Relaxed structures: AlSb

The crystal structure of AlSb was changed from zinc blende to rocksalt, NiAs type, wurtzite or Pa-3. The composition was held, and the atoms and the lattice relaxed within each structure's symmetry.

AlSb (P63/mmc), relaxed in PBEsol (VASP):
{"group": "P6_3/mmc", "cell": {"a": 4.061, "c": 6.474}, "sites": [["Al", "2a", 0, 0, 0], ["Sb", "2c", "1/3", "2/3", 0.25]]}
